Crystal record: Ga3SbN4 (P3m1)

This crystal was derived from Ga3AlN4 (P3m1; itself made from GaN by substitution) by replacing Al by Sb.

The geometry is from PBEsol (VASP, 520 eV cutoff) under symmetry constraints. Values from the machine-learned potential PET-MAD-S 1.6 follow a separate relaxation.

Computing times, on virtual CPUs of a shared Intel Xeon (Granite Rapids) server
Method | k-points | One run
PBEsol (VASP) | 14×14×4 | not given
r2SCAN+SOC (our DFT code) | 14×14×4 | 2 min on 8 CPUs
HSE06 (our DFT code) | 8×8×2 | 4.9 min on 1 CPU
PET-MAD-S 1.6 | n/a | under 1 s on 1 CPU
One run is the wall time to compute the 8-atom cell from scratch, at fixed geometry with those k-points, plus any analysis of its bands, orbitals and charges, which differs between methods.

A machine-learned potential finds that this structure, once disturbed, distorts and gains at least 39 meV per atom. The density of states is a broadened average over interpolated bands, and can be 20% or more from the value at the Fermi level itself.

The crystal is trigonal (P3m1). Its primitive cell in extended XYZ format, in Å:
8
Lattice="1.6063 0 2.7821 -3.2125 0 0 0 -11.4174 0" pbc="T T T"
N 0 -4.845 0
N 0 -2.285 1.855
N 0 -11.167 0
N 0 -7.399 1.855
Sb 0 -8.589 0
Ga 0 -2.842 0
Ga 0 -5.411 1.855
Ga 0 -0.278 1.855

Property | PBEsol | PET-MAD-S 1.6
Formation energy (eV/atom) | −0.198 | −0.207
Volume per atom (Å³) | 12.76 | 13.02
Density of states at E_F (states/eV per atom) | 0.34 | n/a

It has no band gap in PBEsol, and the states at the Fermi level are mainly N p.

At 0 K, PET-MAD-S 1.6 finds it unstable against strain.